Computed properties of Ag6STeCl2 (C2)

This crystal was modelled from Ag6STeI2 (C2; itself made from Ag3SI by substitution) by replacing I by Cl.

How was it computed?
PBE: plane-wave DFT (VASP), gave the structure
HSE06@PBE: hybrid DFT (GPAW), at the PBE geometry
PET-MAD-S 1.6: machine-learned potential, relaxed for itself

Computing times, on virtual CPUs of a shared server
Method | k-points | One run
PBE (VASP) | 5×5×3 | not given
HSE06@PBE (GPAW) | 3×3×2 | 2.5 min on 4 CPUs
PET-MAD-S 1.6 | n/a | under 1 s on 1 CPU
One run is the wall time to compute the 10-atom cell from scratch, at fixed geometry with those k-points, plus any analysis of its bands, orbitals and charges, which differs between methods.

A machine-learned potential finds that this structure, once disturbed, distorts and gains at least 9 meV per atom. Spin-orbit coupling is left out of the properties listed below, though the crystal holds Te. The formation energy's elemental references include the S8 molecule.

What does the calculation predict?
Band gap (eV): PBE gives 0.50, HSE06@PBE gives 1.41
Formation energy (eV/atom): PBE gives −0.204, PET-MAD-S 1.6 gives −0.304
Volume per atom (Å³): PBE gives 24.64, PET-MAD-S 1.6 gives 23.46
Harmonic-mean electron mass (m_e): PBE gives 0.134
Harmonic-mean hole mass (m_e): PBE gives 0.36

In PBE the gap is direct; the valence edge is mainly Ag d and Te p.

What is known of its stability?
At 0 K, PET-MAD-S 1.6 finds a vibration that is very soft or unstable.

Where are the atoms?
data_Ag6STeCl2
_symmetry_space_group_name_H-M 'C2'
_symmetry_Int_Tables_number 5
_cell_length_a 7.124
_cell_length_b 7.009
_cell_length_c 9.868
_cell_angle_alpha 90
_cell_angle_beta 90.03
_cell_angle_gamma 90
loop_
_atom_site_label
_atom_site_fract_x
_atom_site_fract_y
_atom_site_fract_z
S1 0 0.0269 0.5
Ag1 0.2112 0.3209 0.5091
Ag2 0.4925 0.372 0.2701
Ag3 0.328 0.8103 0.09
Te1 0 0.9812 0
Cl1 0.0089 0.4926 0.28